Magnetic moments of BaAgNi2F7 (Imma)

The starting structure is that of NaSrMg2F7 (Imma), with Mg replaced by Ni, Na replaced by Ag, and Sr replaced by Ba.

VASP relaxed the atoms and the lattice in PBE+U, with PBE PAW potentials (F, Ni_pv, Ag, Ba_sv_GW), a 520 eV cutoff, Gaussian smearing of 0.05 eV, U = 6.2 eV on Ni d and 4×4×4 k-points along the computed cell's own vectors. r2SCAN was run once at that geometry, with no U, from the same starting spins. The spins are collinear and spin–orbit coupling is left out, so no moment has an orbital part. An atom's moment is the part within a sphere round it, so the atoms' moments needn't add up to the cell's. In a test, such moments on V to Ni lay typically 0.2 to 0.4 μB from measured ordered moments. In a test, a search of spin orders like the one below ended with antiparallel spins for three in four known antiferromagnets, and with parallel ones for seven in eight ferromagnets.

Computing times, on virtual CPUs of a shared server
Method | k-points | Work | Runs | Total CPU time
PBE+U (VASP) | 4×4×4 | 1 cell of 22 atoms, relaxed | 6 | 8.3 h
r2SCAN (VASP) | 4×4×4 | 1 cell of 22 atoms, fixed geometry | 1 | 3.1 h
A total includes any relaxation, mostly from another method's geometry, and further runs for band edges, spin states, other properties or references, whose cells and meshes can differ.

The PBE+U formation energy is against the pure elements, each relaxed by the same method but with no U on Ni. It includes the fitted corrections of Wang et al. (2021) that the Materials Project uses: −0.462 eV for each F and −2.541 eV for each Ni. In a test on known compounds, such values lay typically 0.05 eV per atom from measured enthalpies, and over 0.18 in one case of ten. It doesn't show whether the crystal is stable against other compounds.

Property | Method and value
Net spin moment of the 22-atom cell | PBE+U gives 0.00 μB, r2SCAN gives 0.01 μB
Formation energy | PBE+U gives −2.626 eV/atom
Volume | PBE+U gives 14.67 Å³ per atom

In PBE+U the state given has antiparallel spins that cancel, and a gap at the computed k-points. Its spins started with sizes of 3 μB on Ni. The crystal was first relaxed from a start with parallel spins, and two other patterns of signs were then tried at that geometry. The lower lay 11 meV per atom of Ni below the first state, so it was relaxed in its turn and is the one given. The first had parallel spins, with a net moment of 8.00 μB for this cell. An order that wasn't tried may lie lower. The relaxation kept the symmetry of the atoms and their starting spins. Any distortions of under 0.02 Å were then averaged out.

The crystal is orthorhombic (Imma). Its 22-atom cell in JSON:
{"lattice_angstrom": [[-3.8023, 3.9703, 5.343], [3.8023, -3.9703, 5.343], [3.8023, 3.9703, -5.343]], "species": ["F", "F", "F", "F", "F", "F", "F", "F", "F", "F", "F", "F", "F", "F", "Ni", "Ni", "Ni", "Ni", "Ag", "Ag", "Ba", "Ba"], "fractional": [[0.1091, 0.8591, 0.25], [0.8909, 0.1409, 0.75], [0.4245, 0.1745, 0.25], [0.8177, 0.5677, 0.25], [0.4407, 0.5733, 0.2603], [0.813, 0.1804, 0.2397], [0.4407, 0.1804, 0.8675], [0.813, 0.5733, 0.6325], [0.5755, 0.8255, 0.75], [0.1823, 0.4323, 0.75], [0.5593, 0.4267, 0.7397], [0.187, 0.8196, 0.7603], [0.5593, 0.8196, 0.1325], [0.187, 0.4267, 0.3675], [0.5, 0.5, 0.5], [0.5, 0.0, 0.0], [0.5, 0.5, 0.0], [0.0, 0.5, 0.5], [0.0, 0.0, 0.5], [0.0, 0.5, 0.0], [0.0, 0.0, 0.0], [0.5, 0.0, 0.5]]}

Spin moments in μB, in the same order of atoms:
PBE+U: 0.00 0.00 0.04 −0.04 0.00 0.00 0.00 0.00 0.04 −0.04 0.00 0.00 0.00 0.00 1.84 1.84 −1.84 −1.84 0.00 0.00 0.00 0.00
r2SCAN: 0.00 0.00 0.06 −0.06 0.00 0.00 0.00 0.00 0.06 −0.06 0.00 0.00 0.00 0.00 1.76 1.76 −1.76 −1.76 0.00 0.00 0.00 0.00